Relaxed structures: Ag2Al

In Ag2Al, every Ag atom was replaced by Mg, Cu, Zn or Au. Each began in the structure of Ag2Al, and the atoms and the lattice relaxed within its symmetry.

Ag2Al (C2/c), relaxed in r2SCAN (VASP):
{"group": "C2/c", "cell": {"a": 8.54, "b": 5.014, "c": 5.476, "beta": 122.61}, "sites": [["Ag", "8f", 0.1692, 0.0936, 0.7458], ["Al", "4e", 0, 0.4117, 0.25]]}

Mg2Al (C2/c), relaxed in r2SCAN (VASP):
{"group": "C2/c", "cell": {"a": 9.061, "b": 5.271, "c": 5.907, "beta": 121.82}, "sites": [["Al", "4e", 0, 0.4216, 0.25], ["Mg", "8f", 0.169, 0.0876, 0.7485]]}

Mg2Al (C2/c), relaxed in PBEsol (GPAW):
{"group": "C2/c", "cell": {"a": 9.072, "b": 5.279, "c": 5.913, "beta": 121.79}, "sites": [["Al", "4e", 0, 0.421, 0.25], ["Mg", "8f", 0.1688, 0.0874, 0.7486]]}

Cu2Al (C2/c), relaxed in r2SCAN (VASP):
{"group": "C2/c", "cell": {"a": 7.709, "b": 4.526, "c": 5.114, "beta": 123.81}, "sites": [["Al", "4e", 0, 0.399, 0.25], ["Cu", "8f", 0.1671, 0.0932, 0.7529]]}

Cu2Al (C2/c), relaxed in PBEsol (GPAW):
{"group": "C2/c", "cell": {"a": 7.724, "b": 4.528, "c": 5.116, "beta": 123.82}, "sites": [["Al", "4e", 0, 0.3986, 0.25], ["Cu", "8f", 0.1671, 0.0928, 0.7534]]}

Zn2Al (C2/c), unstable to distortion according to a learned potential, relaxed in r2SCAN (VASP):
{"group": "C2/c", "cell": {"a": 8.665, "b": 4.476, "c": 6.398, "beta": 132.12}, "sites": [["Al", "4e", 0, 0.377, 0.75], ["Zn", "8f", 0.1684, 0.1232, 0.2496]]}

Zn2Al (C2/c), unstable to distortion according to a learned potential, relaxed in PBEsol (GPAW):
{"group": "C2/c", "cell": {"a": 8.647, "b": 4.45, "c": 6.412, "beta": 132.2}, "sites": [["Al", "4e", 0, 0.3756, 0.75], ["Zn", "8f", 0.1691, 0.1245, 0.2499]]}

Au2Al (C2/c), relaxed in r2SCAN (VASP):
{"group": "C2/c", "cell": {"a": 8.534, "b": 5.02, "c": 5.646, "beta": 123.39}, "sites": [["Al", "4e", 0, 0.4198, 0.25], ["Au", "8f", 0.1612, 0.1486, 0.7103]]}

Au2Al (C2/c), relaxed in PBEsol (GPAW):
{"group": "C2/c", "cell": {"a": 8.475, "b": 4.984, "c": 5.651, "beta": 123.72}, "sites": [["Al", "4e", 0, 0.4091, 0.25], ["Au", "8f", 0.1629, 0.1369, 0.7218]]}

Zn2Al (C2/c), held on the lattice of Ag2Al, relaxed in r2SCAN (VASP):
{"group": "C2/c", "cell": {"a": 8.541, "b": 5.014, "c": 5.476, "beta": 122.61}, "sites": [["Al", "4e", 0, 0.4155, 0.25], ["Zn", "8f", 0.1659, 0.0822, 0.7497]]}

Zn2Al (C2/c), held on the lattice of Ag2Al, relaxed in PBEsol (GPAW):
{"group": "C2/c", "cell": {"a": 8.46, "b": 4.976, "c": 5.483, "beta": 123.1}, "sites": [["Al", "4e", 0, 0.4144, 0.25], ["Zn", "8f", 0.1655, 0.0826, 0.7499]]}
